Relaxed structures: Cs2Hg3Se4

In Cs2Hg3Se4, one Hg atom in 12 (next to 4 Se) was replaced by Au or Bi. All runs used one cell of 36 atoms, in which the atoms and the lattice relaxed.

Cs2Hg3Se4 (C2/m), relaxed in PBEsol:
{"group": "C2/m", "cell": {"a": 13.745, "b": 14.482, "c": 6.523, "beta": 118.32}, "sites": [["Cs", "4i", 0.1173, 0.5, 0.849], ["Cs", "4i", 0.1173, 0, 0.3858], ["Hg", "4g", 0, 0.25, 0], ["Hg", "8j", 0.1807, 0.2499, 0.6809], ["Se", "8j", 0.1358, 0.1397, 0.9214], ["Se", "8j", 0.1359, 0.3602, 0.3505]]}

Cs2Hg3Se4 (C2/m), relaxed in HSE06:
{"group": "C2/m", "cell": {"a": 13.893, "b": 15.047, "c": 6.627, "beta": 118.47}, "sites": [["Cs", "4i", 0.1198, 0, 0.3854], ["Cs", "4i", 0.1199, 0.5, 0.8534], ["Hg", "4g", 0, 0.2501, 0], ["Hg", "8j", 0.1631, 0.25, 0.6629], ["Se", "8j", 0.1321, 0.3573, 0.3524], ["Se", "8j", 0.1321, 0.1429, 0.9118]]}

Au substituting for Hg (next to 4 Se) in Cs2Hg3Se4 (C2/m), 1 in 12, spin-polarized, relaxed in PBEsol:
36
Lattice="-3.3017 6.0454 7.1459 3.2638 -6.1205 7.191 13.1239 -0.0038 -0.0338" pbc="T T T"
Se 8.019 -1.521 1.891
Se 1.407 -1.637 1.968
Se 5.18 1.695 1.998
Hg 3.34 -2.515 3.475
Hg 0.05 0.018 3.544
Hg 9.833 2.065 3.534
Hg 9.77 -2.226 3.552
Hg 6.515 -0.121 3.569
Hg 3.278 2.224 3.561
Se 11.705 -1.635 5.088
Se 7.947 1.618 5.106
Se 1.402 1.671 5.137
Se 5.057 -1.613 5.166
Se -1.825 4.247 5.155
Cs 11.608 -4.591 7.134
Cs 1.78 -1.424 7.088
Cs 8.196 -1.437 7.122
Cs 4.744 1.455 7.13
Cs 8.01 4.637 7.139
Cs 5.015 -4.664 7.153
Cs 1.584 4.627 7.169
Cs 11.37 1.331 7.261
Se 14.987 -4.436 9.131
Se 5.133 -1.652 9.108
Se 7.86 1.631 9.072
Se 1.375 1.59 9.15
Se 11.808 -1.585 9.368
Hg 9.746 2.332 10.609
Hg 9.813 -2.396 10.708
Hg 3.284 -2.262 10.682
Hg 6.605 -0.055 10.706
Hg 3.24 1.922 10.717
Au 12.977 -0.317 11.296
Se 11.652 1.608 12.131
Se 7.953 -1.678 12.308
Se 5.152 1.639 12.27

Bi substituting for Hg (next to 4 Se) in Cs2Hg3Se4 (C2/m), 1 in 12, relaxed in PBEsol:
36
Lattice="-3.2616 6.146 7.2507 3.2616 -6.146 7.2507 13.0741 0.0149 0" pbc="T T T"
Se 1.398 -1.665 2.012
Se 7.966 -1.629 2.033
Se 5.108 1.644 2.033
Se 11.676 1.68 2.012
Hg 9.805 -2.457 3.641
Hg 3.291 -1.868 3.596
Hg 6.537 0.007 3.592
Hg 9.783 1.883 3.596
Hg 3.269 2.472 3.641
Hg 0 0 3.65
Se 5.128 -1.662 5.247
Se 11.665 -1.617 5.214
Se 1.409 1.632 5.214
Se 7.947 1.677 5.247
Se 14.829 -4.555 5.392
Se -1.754 4.57 5.392
Cs 11.475 -4.688 7.153
Cs 1.779 -1.485 7.189
Cs 11.295 1.5 7.189
Cs 1.6 4.703 7.153
Cs 8.311 -1.433 7.293
Cs 4.763 1.448 7.293
Cs 5.124 -4.663 7.356
Cs 7.951 4.678 7.356
Se 11.595 -1.643 9.129
Se 1.479 1.658 9.129
Se 5.101 -1.663 9.314
Se 7.973 1.678 9.314
Hg 9.842 -2.42 10.832
Hg 3.232 2.435 10.832
Hg 3.221 -2.4 10.91
Bi 0 0 10.878
Hg 6.537 0.007 10.893
Hg 9.854 2.415 10.91
Se 7.977 -1.695 12.443
Se 5.097 1.71 12.443

Bi substituting for Hg (next to 4 Se) in Cs2Hg3Se4 (C2/m), 1 in 12, relaxed in HSE06:
36
Lattice="-3.3733 6.1456 7.5341 3.3733 -6.1456 7.5341 13.5198 0.0139 0" pbc="T T T"
Se 1.478 -1.632 2.175
Se 8.301 -1.555 2.162
Se 5.219 1.569 2.162
Se 12.042 1.646 2.175
Hg 3.398 -1.872 3.73
Hg 10.122 1.886 3.73
Hg 10.118 -2.012 3.815
Hg 0 0 3.774
Hg 6.76 0.007 3.753
Hg 3.402 2.026 3.815
Se 5.266 -1.624 5.348
Se 8.254 1.638 5.348
Se 12.024 -1.581 5.376
Se 1.496 1.595 5.376
Cs 11.88 -4.665 7.447
Cs 1.64 4.679 7.447
Cs 1.855 -1.477 7.525
Cs 11.665 1.491 7.525
Cs 5.246 -4.675 7.598
Cs 8.525 -1.472 7.593
Cs 4.995 1.486 7.593
Cs 8.274 4.688 7.598
Se 11.87 -1.718 9.689
Se 5.307 -1.63 9.654
Se 8.213 1.644 9.654
Se 1.649 1.731 9.689
Hg 3.498 -2.207 11.302
Hg 10.034 -2.167 11.327
Bi 0 0 11.3
Hg 6.76 0.007 11.261
Hg 3.486 2.181 11.327
Hg 10.022 2.221 11.302
Se 8.156 -1.682 12.904
Se 1.652 -1.645 12.924
Se 5.364 1.695 12.904
Se 11.868 1.659 12.924
